Relaxed structures: CuInS2

In CuInS2, a fraction x of the S atoms was replaced by Se. Every composition used one cell of 16 atoms with 8 of these sites, and the atoms and the lattice relaxed.

CuInS2 (P-4m2), relaxed in optPBE-vdW (VASP):
{"group": "P-4m2", "cell": {"a": 3.991, "c": 5.574}, "sites": [["Cu", "1a", 0, 0, 0], ["In", "1c", 0.5, 0.5, 0.5], ["S", "2g", 0, 0.5, 0.2218]]}

Cu4In4SeS7 (Imm2), relaxed in PBEsol (VASP):
{"group": "Imm2", "cell": {"a": 7.854, "b": 7.86, "c": 10.981}, "sites": [["Cu", "4c", 0.235, 0.5, 0.7419], ["Cu", "4c", 0.2497, 0.5, 0.2528], ["In", "4d", 0, 0.2496, 0.0009], ["In", "4d", 0, 0.2524, 0.5028], ["S", "2a", 0, 0, 0.8607], ["S", "2b", 0, 0.5, 0.3616], ["S", "2b", 0, 0.5, 0.8613], ["S", "8e", 0.2499, 0.2523, 0.1414], ["Se", "2a", 0, 0, 0.3538]]}

Cu4In4Se5S3 (Imm2), relaxed in PBEsol (VASP):
{"group": "Imm2", "cell": {"a": 8.037, "b": 8.059, "c": 11.278}, "sites": [["Cu", "4d", 0, 0.2502, 0.4862], ["Cu", "4d", 0, 0.265, 0.998], ["In", "4c", 0.248, 0.5, 0.2547], ["In", "4c", 0.2497, 0, 0.2562], ["S", "2a", 0, 0, 0.3911], ["S", "2b", 0, 0.5, 0.3901], ["S", "2b", 0, 0.5, 0.8905], ["Se", "2a", 0, 0, 0.8987], ["Se", "8e", 0.2473, 0.25, 0.6099]]}

Cu4In4Se5S3 (Imm2), relaxed in optPBE-vdW (VASP):
{"group": "Imm2", "cell": {"a": 8.214, "b": 8.252, "c": 11.541}, "sites": [["Cu", "4d", 0, 0.2501, 0.4859], ["Cu", "4d", 0, 0.2659, 0.9978], ["In", "4c", 0.2483, 0.5, 0.2549], ["In", "4c", 0.2494, 0, 0.2557], ["S", "2a", 0, 0, 0.3896], ["S", "2b", 0, 0.5, 0.3887], ["S", "2b", 0, 0.5, 0.8889], ["Se", "2a", 0, 0, 0.8977], ["Se", "8e", 0.2475, 0.2497, 0.6116]]}

Cu4In4Se7S (Imm2), relaxed in PBEsol (VASP):
{"group": "Imm2", "cell": {"a": 8.148, "b": 8.155, "c": 11.413}, "sites": [["Cu", "4d", 0, 0.2503, 0.5032], ["Cu", "4d", 0, 0.2644, 0.9916], ["In", "4c", 0.2476, 0.5, 0.7528], ["In", "4c", 0.2496, 0, 0.7508], ["S", "2b", 0, 0.5, 0.8867], ["Se", "2a", 0, 0, 0.3944], ["Se", "2a", 0, 0, 0.8938], ["Se", "2b", 0, 0.5, 0.3931], ["Se", "8e", 0.2473, 0.2498, 0.1088]]}

CuInSe2 (P-4m2), relaxed in optPBE-vdW (VASP):
{"group": "P-4m2", "cell": {"a": 4.199, "c": 5.875}, "sites": [["Cu", "1a", 0, 0, 0], ["In", "1c", 0.5, 0.5, 0.5], ["Se", "2g", 0, 0.5, 0.2196]]}
